Relaxed structures: TaCo3

The amount of Sb in TaCo3 was varied, by putting it in place of one Ta atom in cells of 32 and 16 atoms. In each cell the atoms and the lattice relaxed.

TaCo3 (Pm-3m), relaxed in SOGGA (VASP):
{"group": "Pm-3m", "cell": {"a": 3.579}, "sites": [["Co", "3c", 0, 0.5, 0.5], ["Ta", "1a", 0, 0, 0]]}

TaCo3 (Pm-3m), relaxed in AM05 (VASP):
{"group": "Pm-3m", "cell": {"a": 3.582}, "sites": [["Co", "3c", 0, 0.5, 0.5], ["Ta", "1a", 0, 0, 0]]}

TaCo3 (Pm-3m), relaxed in r2SCAN+rVV10+SOC (our DFT code):
{"group": "Pm-3m", "cell": {"a": 3.589}, "sites": [["Co", "3c", 0, 0.5, 0.5], ["Ta", "1a", 0, 0, 0]]}

TaCo3 (Pm-3m), relaxed in HSE12s (our DFT code):
{"group": "Pm-3m", "cell": {"a": 3.576}, "sites": [["Co", "3c", 0, 0.5, 0.5], ["Ta", "1a", 0, 0, 0]]}

Sb substituting for Ta in TaCo3 (Pm-3m), 12.5% Sb, relaxed in r2SCAN (our DFT code):
{"group": "Pm-3m", "cell": {"a": 7.213}, "sites": [["Co", "12i", 0, 0.2521, 0.2521], ["Co", "12j", 0.25, 0.25, 0.5], ["Sb", "1a", 0, 0, 0], ["Ta", "1b", 0.5, 0.5, 0.5], ["Ta", "3c", 0, 0.5, 0.5], ["Ta", "3d", 0, 0, 0.5]]}

Sb substituting for Ta in TaCo3 (Pm-3m), 12.5% Sb, relaxed in PBEsol (our DFT code):
{"group": "Pm-3m", "cell": {"a": 7.191}, "sites": [["Co", "12i", 0, 0.2521, 0.2521], ["Co", "12j", 0.25, 0.25, 0.5], ["Sb", "1a", 0, 0, 0], ["Ta", "1b", 0.5, 0.5, 0.5], ["Ta", "3c", 0, 0.5, 0.5], ["Ta", "3d", 0, 0, 0.5]]}

Sb substituting for Ta in TaCo3 (Pm-3m), 12.5% Sb, relaxed in SOGGA (VASP):
{"group": "Pm-3m", "cell": {"a": 7.171}, "sites": [["Co", "12i", 0, 0.252, 0.252], ["Co", "12j", 0.25, 0.25, 0.5], ["Sb", "1a", 0, 0, 0], ["Ta", "1b", 0.5, 0.5, 0.5], ["Ta", "3c", 0, 0.5, 0.5], ["Ta", "3d", 0, 0, 0.5]]}

Sb substituting for Ta in TaCo3 (Pm-3m), 12.5% Sb, relaxed in r2SCAN+rVV10+SOC (our DFT code):
{"group": "Pm-3m", "cell": {"a": 7.19}, "sites": [["Co", "12i", 0, 0.2521, 0.2521], ["Co", "12j", 0.25, 0.25, 0.5], ["Sb", "1a", 0, 0, 0], ["Ta", "1b", 0.5, 0.5, 0.5], ["Ta", "3c", 0, 0.5, 0.5], ["Ta", "3d", 0, 0, 0.5]]}

Sb substituting for Ta in TaCo3 (Pm-3m), 12.5% Sb, relaxed in HSE06 (our DFT code):
{"group": "Pm-3m", "cell": {"a": 7.186}, "sites": [["Co", "12i", 0, 0.2521, 0.2521], ["Co", "12j", 0.25, 0.25, 0.5], ["Sb", "1a", 0, 0, 0], ["Ta", "1b", 0.5, 0.5, 0.5], ["Ta", "3c", 0, 0.5, 0.5], ["Ta", "3d", 0, 0, 0.5]]}

Sb substituting for Ta in TaCo3 (Pm-3m), 12.5% Sb, relaxed in HSE12s (our DFT code):
{"group": "Pm-3m", "cell": {"a": 7.164}, "sites": [["Co", "12i", 0, 0.2521, 0.2521], ["Co", "12j", 0.25, 0.25, 0.5], ["Sb", "1a", 0, 0, 0], ["Ta", "1b", 0.5, 0.5, 0.5], ["Ta", "3c", 0, 0.5, 0.5], ["Ta", "3d", 0, 0, 0.5]]}

Sb substituting for Ta in TaCo3 (Pm-3m), 25% Sb, relaxed in r2SCAN (our DFT code):
{"group": "Im-3m", "cell": {"a": 7.225}, "sites": [["Co", "24h", 0, 0.2521, 0.2521], ["Sb", "2a", 0, 0, 0], ["Ta", "6b", 0, 0, 0.5]]}

Sb substituting for Ta in TaCo3 (Pm-3m), 25% Sb, relaxed in PBEsol (our DFT code):
{"group": "Im-3m", "cell": {"a": 7.204}, "sites": [["Co", "24h", 0, 0.2521, 0.2521], ["Sb", "2a", 0, 0, 0], ["Ta", "6b", 0, 0, 0.5]]}

Sb substituting for Ta in TaCo3 (Pm-3m), 25% Sb, relaxed in SOGGA (VASP):
{"group": "Im-3m", "cell": {"a": 7.183}, "sites": [["Co", "24h", 0, 0.252, 0.252], ["Sb", "2a", 0, 0, 0], ["Ta", "6b", 0, 0, 0.5]]}

Sb substituting for Ta in TaCo3 (Pm-3m), 25% Sb, relaxed in AM05 (VASP):
{"group": "Im-3m", "cell": {"a": 7.19}, "sites": [["Co", "24h", 0, 0.252, 0.252], ["Sb", "2a", 0, 0, 0], ["Ta", "6b", 0, 0, 0.5]]}

Sb substituting for Ta in TaCo3 (Pm-3m), 25% Sb, relaxed in r2SCAN+rVV10+SOC (our DFT code):
{"group": "Im-3m", "cell": {"a": 7.202}, "sites": [["Co", "24h", 0, 0.2521, 0.2521], ["Sb", "2a", 0, 0, 0], ["Ta", "6b", 0, 0, 0.5]]}

Sb substituting for Ta in TaCo3 (Pm-3m), 25% Sb, relaxed in HSE06 (our DFT code):
{"group": "Im-3m", "cell": {"a": 7.195}, "sites": [["Co", "24h", 0, 0.2521, 0.2521], ["Sb", "2a", 0, 0, 0], ["Ta", "6b", 0, 0, 0.5]]}

Sb substituting for Ta in TaCo3 (Pm-3m), 25% Sb, relaxed in HSE12s (our DFT code):
{"group": "Im-3m", "cell": {"a": 7.177}, "sites": [["Co", "24h", 0, 0.2521, 0.2521], ["Sb", "2a", 0, 0, 0], ["Ta", "6b", 0, 0, 0.5]]}
